Relaxed structures: Au2Cu3NiIn2

In Au2Cu3NiIn2, every Cu atom was replaced by Pd or Ag. Each began in the structure of Au2Cu3NiIn2, and the atoms and the lattice relaxed within its symmetry.

Au2Pd3NiIn2 (Amm2), relaxed in PBEsol:
{"group": "Amm2", "cell": {"a": 4.578, "b": 5.629, "c": 9.828}, "sites": [["Au", "4d", 0, 0.2414, 0.0823], ["In", "2a", 0, 0, 0.3322], ["In", "2b", 0.5, 0, 0.6727], ["Ni", "2b", 0.5, 0, 0.1635], ["Pd", "2a", 0, 0, 0.8311], ["Pd", "4e", 0.5, 0.2492, 0.4179]]}

Au2Ag3NiIn2 (Amm2), relaxed in PBEsol:
{"group": "Amm2", "cell": {"a": 4.639, "b": 5.736, "c": 10.144}, "sites": [["Ag", "2a", 0, 0, 0.8356], ["Ag", "4e", 0.5, 0.2481, 0.9184], ["Au", "4d", 0, 0.2443, 0.0827], ["In", "2a", 0, 0, 0.3243], ["In", "2b", 0.5, 0, 0.6669], ["Ni", "2b", 0.5, 0, 0.171]]}

Au2Ag3NiIn2 (Amm2), held on the lattice of Au2Cu3NiIn2, relaxed in r2SCAN:
{"group": "Amm2", "cell": {"a": 4.436, "b": 5.594, "c": 9.843}, "sites": [["Ag", "2a", 0, 0, 0.8349], ["Ag", "4e", 0.5, 0.2488, 0.9173], ["Au", "4d", 0, 0.2443, 0.0835], ["In", "2a", 0, 0, 0.3256], ["In", "2b", 0.5, 0, 0.667], ["Ni", "2b", 0.5, 0, 0.1708]]}

Au2Ag3NiIn2 (Amm2), held on the lattice of Au2Cu3NiIn2, relaxed in PBEsol:
{"group": "Amm2", "cell": {"a": 4.415, "b": 5.559, "c": 9.768}, "sites": [["Ag", "2a", 0, 0, 0.8347], ["Ag", "4e", 0.5, 0.2489, 0.9174], ["Au", "4d", 0, 0.2442, 0.0835], ["In", "2a", 0, 0, 0.3264], ["In", "2b", 0.5, 0, 0.6673], ["Ni", "2b", 0.5, 0, 0.1698]]}
